Relaxed structures: Li2TaNbO6

In Li2TaNbO6, every Nb atom was replaced by P, V or Sb. Each began in the structure of Li2TaNbO6, and the atoms and the lattice relaxed within its symmetry.

Li2TaVO6 (P4/m), held on the lattice of Li2TaNbO6, relaxed in PBE (VASP):
{"group": "P4/m", "cell": {"a": 5.419, "c": 3.941}, "sites": [["Li", "2f", 0, 0.5, 0.5], ["O", "1b", 0, 0, 0.5], ["O", "1d", 0.5, 0.5, 0.5], ["O", "4j", 0.201, 0.313, 0], ["Ta", "1a", 0, 0, 0], ["V", "1c", 0.5, 0.5, 0]]}
